Relaxed structures: RuFeP2

In RuFeP2, one Fe atom in 8 was replaced by Mn or Co. All runs used one cell of 32 atoms, in which the atoms and the lattice relaxed.

RuFeP2 (Pmc21), spin-polarized, relaxed in PBEsol:
{"group": "Pmc2_1", "cell": {"a": 3.046, "b": 5.962, "c": 5.295}, "sites": [["Fe", "2a", 0, 0.0333, 0.0002], ["P", "2a", 0, 0.299, 0.689], ["P", "2b", 0.5, 0.1678, 0.311], ["Ru", "2b", 0.5, 0.4381, 0.0028]]}

Mn substituting for Fe in RuFeP2 (Pmc21), 1 in 8, spin-polarized, relaxed in PBEsol:
32
Lattice="0 5.9801 5.3162 0 -5.98 5.3161 6.0492 0.0001 5.3161" pbc="T T T"
P 0 1.788 1.658
Fe 0 -0.201 2.677
P 1.514 1.007 3.67
P 0 -1.778 4.312
P 3.032 -1.785 4.311
P 0 4.203 4.311
Mn 0 -5.751 5.302
Ru 1.514 -3.339 5.302
Fe 0 0.2 5.313
Fe 3.071 0.202 5.315
Ru 1.516 2.607 5.302
P 1.521 -1.004 6.317
P 4.554 -1.026 6.329
P 1.495 4.954 6.329
P 3.021 -4.196 6.969
P 0 1.778 6.959
P 3.028 1.784 6.969
Fe 0 -0.204 7.944
Ru 1.518 -2.621 7.961
Ru 4.539 -2.63 7.959
Fe 3.026 -0.202 7.973
Ru 1.51 3.35 7.959
Ru 4.531 3.359 7.961
Fe 3.023 5.778 7.973
P 4.543 -4.968 8.982
P 1.507 1.012 8.982
P 4.535 1.007 8.986
P 3.018 -1.785 9.627
Ru 4.535 -3.339 10.618
Fe 2.979 0.202 10.631
Ru 4.533 2.607 10.618
P 4.528 -1.004 11.633

Co substituting for Fe in RuFeP2 (Pmc21), 1 in 8, spin-polarized, relaxed in PBEsol:
32
Lattice="0 5.9422 5.2826 0 -5.9423 5.2828 6.1388 -0.0001 5.2827" pbc="T T T"
P 0 1.795 1.652
Fe 0 -0.202 2.622
P 1.533 0.991 3.637
P 0 -1.789 4.282
P 3.06 -1.773 4.287
P 0 4.136 4.272
Co 0 -5.753 5.289
Ru 1.537 -3.357 5.269
Fe 0 0.2 5.286
Fe 3.047 0.195 5.281
Ru 1.557 2.612 5.268
P 1.529 -0.991 6.282
P 4.584 -0.983 6.283
P 1.555 4.959 6.283
P 3.067 -4.171 6.925
P 0 1.791 6.928
P 3.072 1.772 6.925
Ru 1.556 -2.599 7.909
Ru 4.586 -2.6 7.911
Fe 0 -0.198 7.95
Fe 3.074 -0.195 7.922
Ru 1.553 3.342 7.911
Ru 4.583 3.344 7.909
Fe 3.065 5.747 7.922
P 4.592 -4.949 8.91
P 1.546 0.993 8.91
P 4.606 0.991 8.92
P 3.079 -1.773 9.569
Ru 4.601 -3.357 10.552
Fe 3.092 0.195 10.563
Ru 4.581 2.612 10.551
P 4.61 -0.991 11.565
